Relaxed structures: LiCa4GaAs4

A uniaxial stress strained LiCa4GaAs4 along [001]. Positive strain is tensile. Indices refer to the conventional cell of the ordered crystal (Cm). The atoms and the rest of the lattice relaxed, so that the only stress is the imposed one.

LiCa4GaAs4 (Cm), +0.8% uniaxial strain along [001], relaxed in PBE:
{"group": "Cm", "cell": {"a": 15.989, "b": 4.232, "c": 7.284, "beta": 90.34}, "sites": [["As", "2a", 0.0691, 0, 0.9346], ["As", "2a", 0.1694, 0.5, 0.4824], ["As", "2a", 0.3289, 0, 0.9989], ["As", "2a", 0.4409, 0.5, 0.4444], ["Ca", "2a", 0.0254, 0.5, 0.219], ["Ca", "2a", 0.2107, 0.5, 0.8985], ["Ca", "2a", 0.3007, 0, 0.3866], ["Ca", "2a", 0.4626, 0, 0.7435], ["Ga", "2a", 0.0899, 0, 0.588], ["Li", "2a", 0.4023, 0.5, 0.0721]]}

LiCa4GaAs4 (Cm), +1.6% uniaxial strain along [001], relaxed in PBE:
{"group": "Cm", "cell": {"a": 15.948, "b": 4.227, "c": 7.342, "beta": 90.38}, "sites": [["As", "2a", 0.059, 0, 0.5556], ["As", "2a", 0.171, 0.5, 0.9997], ["As", "2a", 0.3305, 0, 0.5157], ["As", "2a", 0.431, 0.5, 0.0664], ["Ca", "2a", 0.0381, 0.5, 0.2561], ["Ca", "2a", 0.1994, 0.5, 0.6153], ["Ca", "2a", 0.2891, 0, 0.1032], ["Ca", "2a", 0.474, 0, 0.781], ["Ga", "2a", 0.4104, 0.5, 0.4112], ["Li", "2a", 0.0974, 0, 0.9277]]}

LiCa4GaAs4 (Cm), +2.4% uniaxial strain along [001], relaxed in PBE:
{"group": "Cm", "cell": {"a": 15.908, "b": 4.222, "c": 7.4, "beta": 90.42}, "sites": [["As", "2a", 0.059, 0, 0.5557], ["As", "2a", 0.171, 0.5, 0.9984], ["As", "2a", 0.3304, 0, 0.5137], ["As", "2a", 0.4312, 0.5, 0.0673], ["Ca", "2a", 0.0388, 0.5, 0.2557], ["Ca", "2a", 0.1995, 0.5, 0.6173], ["Ca", "2a", 0.289, 0, 0.1049], ["Ca", "2a", 0.4734, 0, 0.7809], ["Ga", "2a", 0.4106, 0.5, 0.4104], ["Li", "2a", 0.0971, 0, 0.9276]]}

LiCa4GaAs4 (Cm), +2.4% uniaxial strain along [001], other dimensions held, relaxed in PBE:
{"group": "Cm", "cell": {"a": 16.032, "b": 4.237, "c": 7.4, "beta": 90.31}, "sites": [["As", "2a", 0.0586, 0, 0.5555], ["As", "2a", 0.1712, 0.5, 0.9992], ["As", "2a", 0.3308, 0, 0.5145], ["As", "2a", 0.4313, 0.5, 0.0674], ["Ca", "2a", 0.0384, 0.5, 0.2555], ["Ca", "2a", 0.1991, 0.5, 0.6168], ["Ca", "2a", 0.2891, 0, 0.1042], ["Ca", "2a", 0.4735, 0, 0.7805], ["Ga", "2a", 0.4106, 0.5, 0.4106], ["Li", "2a", 0.0976, 0, 0.9277]]}
